Relaxed structures: Nb3Au

In Nb3Au, a fraction x of the Nb atoms was replaced by Zr. Every composition used one cell of 8 atoms with 6 of these sites, and the atoms and the lattice relaxed.

Nb3Au (Pm-3n), relaxed in OFR2 (VASP):
{"group": "Pm-3n", "cell": {"a": 5.183}, "sites": [["Au", "2a", 0, 0, 0], ["Nb", "6c", 0, 0.5, 0.25]]}

ZrNb5Au2 (P-4m2), relaxed in PBEsol (Quantum ESPRESSO):
{"group": "P-4m2", "cell": {"a": 5.208, "c": 5.235}, "sites": [["Au", "2g", 0, 0.5, 0.24], ["Nb", "1d", 0, 0, 0.5], ["Nb", "4k", 0.2493, 0.5, 0.7365], ["Zr", "1a", 0, 0, 0]]}

ZrNb5Au2 (P-4m2), relaxed in OFR2 (VASP):
{"group": "P-4m2", "cell": {"a": 5.22, "c": 5.253}, "sites": [["Au", "2g", 0, 0.5, 0.2385], ["Nb", "1d", 0, 0, 0.5], ["Nb", "4k", 0.2493, 0.5, 0.7352], ["Zr", "1a", 0, 0, 0]]}

Zr3Nb3Au2 (R32), relaxed in PBEsol (Quantum ESPRESSO):
{"group": "R32", "cell": {"a": 7.468, "c": 9.272}, "sites": [["Au", "6c", 0, 0, 0.2434], ["Nb", "9e", 0, 0.2386, 0.5], ["Zr", "9d", 0, 0.7437, 0]]}

Zr3Nb3Au2 (R32), relaxed in OFR2 (VASP):
{"group": "R32", "cell": {"a": 7.487, "c": 9.314}, "sites": [["Au", "6c", 0, 0, 0.2424], ["Nb", "9e", 0, 0.2377, 0.5], ["Zr", "9d", 0, 0.7433, 0]]}

Zr5NbAu2 (P-4m2), relaxed in PBEsol (Quantum ESPRESSO):
{"group": "P-4m2", "cell": {"a": 5.409, "c": 5.374}, "sites": [["Au", "2g", 0, 0.5, 0.2534], ["Nb", "1b", 0.5, 0.5, 0], ["Zr", "1c", 0.5, 0.5, 0.5], ["Zr", "4j", 0, 0.252, 0.7556]]}

Zr5NbAu2 (P-4m2), relaxed in OFR2 (VASP):
{"group": "P-4m2", "cell": {"a": 5.43, "c": 5.392}, "sites": [["Au", "2g", 0, 0.5, 0.2537], ["Nb", "1b", 0.5, 0.5, 0], ["Zr", "1c", 0.5, 0.5, 0.5], ["Zr", "4j", 0, 0.252, 0.7557]]}

Zr3Au (Pm-3n), relaxed in r2SCAN (VASP):
{"group": "Pm-3n", "cell": {"a": 5.51}, "sites": [["Au", "2a", 0, 0, 0], ["Zr", "6c", 0, 0.5, 0.25]]}

Zr3Au (Pm-3n), relaxed in OFR2 (VASP):
{"group": "Pm-3n", "cell": {"a": 5.47}, "sites": [["Au", "2a", 0, 0, 0], ["Zr", "6c", 0, 0.5, 0.25]]}
